Crystal record: Ga2B4N5As (P3m1)

This crystal was derived from Al2B4N5P (P3m1; itself made from BN by substitution) by replacing P by As, then replacing Al by Ga.

We optimised the atoms and lattice with plane-wave PBE+D3(BJ) in Quantum ESPRESSO, keeping the symmetry.

Computing times, on virtual CPUs of a shared server
Method | k-points | One run
PBE+D3(BJ) (Quantum ESPRESSO) | 14×14×2 | 2.5 min on 8 CPUs
One run is the wall time to compute the 12-atom cell from scratch, at fixed geometry with those k-points, plus any analysis of its bands, orbitals and charges, which differs between methods.

A machine-learned potential finds that this structure, once disturbed, distorts and gains at least 101 meV per atom. The density of states is a broadened average over interpolated bands, and can be 20% or more from the value at the Fermi level itself. A review of the runs doubts the density of states, as the k-mesh, or the interpolation on it, may be too coarse.

Trigonal, P3m1 (No. 156), with a = 2.583 Å, c = 22.350 Å
B 1b (1/3, 2/3, 0.1175), 1b (1/3, 2/3, 0.5348), 1a (0, 0, 0.6818), 1b (1/3, 2/3, 0.8292)
N 1b (1/3, 2/3, 0.0500), 1c (2/3, 1/3, 0.1400), 1c (2/3, 1/3, 0.5349), 1b (1/3, 2/3, 0.6818), 1c (2/3, 1/3, 0.8291)
Ga 1a (0, 0, 0.9920), 1a (0, 0, 0.2322)
As 1b (1/3, 2/3, 0.3769)

Property | PBE+D3(BJ)
Formation energy (eV/atom) | −0.473
Volume per atom (Å³) | 10.76
Density of states within 0.4 eV of E_F (states/eV per atom) | 0.18

It has no band gap in PBE+D3(BJ).